Relaxed structures: SbH3

In SbH3, every Sb atom was replaced by P, As or Bi. Each began in the structure of SbH3, and the atoms and the lattice relaxed within its symmetry.

SbH3 (Ama2), relaxed in rev-vdW-DF2 (VASP) (doubtful):
{"group": "Ama2", "cell": {"a": 7.08, "b": 7.346, "c": 5.417}, "sites": [["H", "4b", 0.25, 0.428, 0.1105], ["H", "8c", 0.0753, 0.28, 0.7712], ["Sb", "4b", 0.25, 0.2105, 0.9796]]}

SbH3 (Ama2), relaxed in vdW-DF3-opt2 (Quantum ESPRESSO):
{"group": "Ama2", "cell": {"a": 7.129, "b": 7.394, "c": 5.384}, "sites": [["H", "4b", 0.25, 0.4255, 0.1115], ["H", "8c", 0.0772, 0.2791, 0.7709], ["Sb", "4b", 0.25, 0.2112, 0.9792]]}

SbH3 (Ama2), relaxed in HSE06+D3(BJ) (VASP):
{"group": "Ama2", "cell": {"a": 7.062, "b": 7.289, "c": 5.102}, "sites": [["H", "4b", 0.25, 0.4248, 0.1221], ["H", "8c", 0.0769, 0.2782, 0.7645], ["Sb", "4b", 0.25, 0.2101, 0.9815]]}

SbH3 (Ama2), relaxed in sX-LDA (VASP) (doubtful: it relaxed to a cell whose proportions differ from the given one's by over 8%):
{"group": "Ama2", "cell": {"a": 7.034, "b": 7.411, "c": 4.87}, "sites": [["H", "4b", 0.25, 0.4134, 0.1336], ["H", "8c", 0.0781, 0.2748, 0.7588], ["Sb", "4b", 0.25, 0.2073, 0.9815]]}

SbH3 (Ama2), relaxed in LDA (SIESTA):
{"group": "Ama2", "cell": {"a": 6.532, "b": 7.019, "c": 5.127}, "sites": [["H", "4b", 0.25, 0.4362, 0.1466], ["H", "8c", 0.0586, 0.3155, 0.7598], ["Sb", "4b", 0.25, 0.2231, 0.9663]]}

PH3 (Ama2), relaxed in rev-vdW-DF2 (VASP) (doubtful):
{"group": "Ama2", "cell": {"a": 6.739, "b": 7.689, "c": 4.289}, "sites": [["H", "4b", 0.25, 0.0942, 0.3247], ["H", "8c", 0.0958, 0.1354, 0.7374], ["P", "4b", 0.25, 0.2219, 0.5679]]}

PH3 (Ama2), relaxed in PBEsol+D3(BJ) (GPAW):
{"group": "Ama2", "cell": {"a": 6.315, "b": 7.052, "c": 4.146}, "sites": [["H", "4b", 0.25, 0.4102, 0.1793], ["H", "8c", 0.0852, 0.3515, 0.7562], ["P", "4b", 0.25, 0.2617, 0.9409]]}

PH3 (Ama2), relaxed in vdW-DF3-opt2 (Quantum ESPRESSO):
{"group": "Ama2", "cell": {"a": 6.663, "b": 7.625, "c": 4.258}, "sites": [["H", "4b", 0.25, 0.1004, 0.3205], ["H", "8c", 0.0939, 0.1361, 0.738], ["P", "4b", 0.25, 0.2262, 0.571]]}

PH3 (Ama2), relaxed in r2SCAN+D3(BJ) (VASP):
{"group": "Ama2", "cell": {"a": 6.681, "b": 7.7, "c": 4.24}, "sites": [["H", "4b", 0.25, 0.1144, 0.3163], ["H", "8c", 0.0957, 0.1333, 0.7351], ["P", "4b", 0.25, 0.2264, 0.5809]]}

PH3 (Ama2), relaxed in HSE06+D3(BJ) (VASP):
{"group": "Ama2", "cell": {"a": 6.749, "b": 7.541, "c": 4.276}, "sites": [["H", "4b", 0.25, 0.0902, 0.3274], ["H", "8c", 0.0973, 0.1368, 0.7372], ["P", "4b", 0.25, 0.2208, 0.5656]]}

PH3 (Ama2), relaxed in sX-LDA (VASP):
{"group": "Ama2", "cell": {"a": 6.414, "b": 7.386, "c": 4.109}, "sites": [["H", "4b", 0.25, 0.1038, 0.3126], ["H", "8c", 0.0893, 0.1394, 0.7417], ["P", "4b", 0.25, 0.2291, 0.5715]]}

PH3 (Ama2), relaxed in LDA (SIESTA) (doubtful: it relaxed to a cell whose proportions differ from the given one's by over 8%):
{"group": "Ama2", "cell": {"a": 6.165, "b": 6.873, "c": 4.176}, "sites": [["H", "4b", 0.25, 0.4205, 0.1765], ["H", "8c", 0.0792, 0.3508, 0.7549], ["P", "4b", 0.25, 0.2597, 0.9463]]}

AsH3 (Ama2), relaxed in rev-vdW-DF2 (VASP) (doubtful):
{"group": "Ama2", "cell": {"a": 6.263, "b": 6.147, "c": 6.458}, "sites": [["As", "4b", 0.25, 0.1993, 0.9304], ["H", "4b", 0.25, 0.3838, 0.0928], ["H", "8c", 0.074, 0.3149, 0.8047]]}

AsH3 (Ama2), relaxed in vdW-DF3-opt2 (Quantum ESPRESSO):
{"group": "Ama2", "cell": {"a": 6.209, "b": 6.158, "c": 6.418}, "sites": [["As", "4b", 0.25, 0.2023, 0.9307], ["H", "4b", 0.25, 0.3853, 0.0927], ["H", "8c", 0.0734, 0.3154, 0.8046]]}

AsH3 (Ama2), relaxed in HSE06+D3(BJ) (VASP):
{"group": "Ama2", "cell": {"a": 6.11, "b": 6.108, "c": 6.342}, "sites": [["As", "4b", 0.25, 0.2068, 0.9354], ["H", "4b", 0.25, 0.3971, 0.09], ["H", "8c", 0.0714, 0.312, 0.8036]]}

AsH3 (Ama2), relaxed in LDA (SIESTA) (doubtful: it relaxed to a cell whose proportions differ from the given one's by over 8%):
{"group": "Ama2", "cell": {"a": 5.96, "b": 5.965, "c": 5.683}, "sites": [["As", "4b", 0.25, 0.2087, 0.9263], ["H", "4b", 0.25, 0.3894, 0.1251], ["H", "8c", 0.0644, 0.3385, 0.7906]]}

BiH3 (Ama2), relaxed in rev-vdW-DF2 (VASP) (doubtful):
{"group": "Ama2", "cell": {"a": 7.415, "b": 7.602, "c": 5.153}, "sites": [["Bi", "4b", 0.25, 0.2168, 0.9902], ["H", "4b", 0.25, 0.4396, 0.1274], ["H", "8c", 0.0774, 0.2891, 0.7575]]}

BiH3 (Ama2), relaxed in PBEsol+D3(BJ) (GPAW):
{"group": "Ama2", "cell": {"a": 6.821, "b": 6.998, "c": 5.086}, "sites": [["Bi", "4b", 0.25, 0.2094, 0.9925], ["H", "4b", 0.25, 0.4517, 0.1276], ["H", "8c", 0.0631, 0.2908, 0.7563]]}

BiH3 (Ama2), relaxed in vdW-DF3-opt2 (Quantum ESPRESSO):
{"group": "Ama2", "cell": {"a": 7.394, "b": 7.599, "c": 5.158}, "sites": [["Bi", "4b", 0.25, 0.2175, 0.9893], ["H", "4b", 0.25, 0.44, 0.129], ["H", "8c", 0.0763, 0.2901, 0.7571]]}

BiH3 (Ama2), relaxed in r2SCAN+D3(BJ) (VASP) (doubtful: it relaxed to a cell whose proportions differ from the given one's by over 8%):
{"group": "Ama2", "cell": {"a": 7.6, "b": 7.729, "c": 4.872}, "sites": [["Bi", "4b", 0.25, 0.1997, 0.0052], ["H", "4b", 0.25, 0.4222, 0.1206], ["H", "8c", 0.0843, 0.2563, 0.7534]]}

BiH3 (Ama2), relaxed in HSE06+D3(BJ) (VASP):
{"group": "Ama2", "cell": {"a": 7.279, "b": 7.378, "c": 4.961}, "sites": [["Bi", "4b", 0.25, 0.2134, 0.9931], ["H", "4b", 0.25, 0.4405, 0.1307], ["H", "8c", 0.0768, 0.2854, 0.7544]]}

BiH3 (Ama2), relaxed in sX-LDA (VASP):
{"group": "Ama2", "cell": {"a": 7.158, "b": 7.389, "c": 4.917}, "sites": [["Bi", "4b", 0.25, 0.2131, 0.992], ["H", "4b", 0.25, 0.439, 0.1381], ["H", "8c", 0.0731, 0.2881, 0.7512]]}

BiH3 (Ama2), relaxed in LDA (SIESTA) (doubtful: it relaxed to a cell whose proportions differ from the given one's by over 8%):
{"group": "Ama2", "cell": {"a": 6.79, "b": 7.178, "c": 5.143}, "sites": [["Bi", "4b", 0.25, 0.22, 0.9818], ["H", "4b", 0.25, 0.4505, 0.1427], ["H", "8c", 0.0584, 0.3087, 0.7541]]}
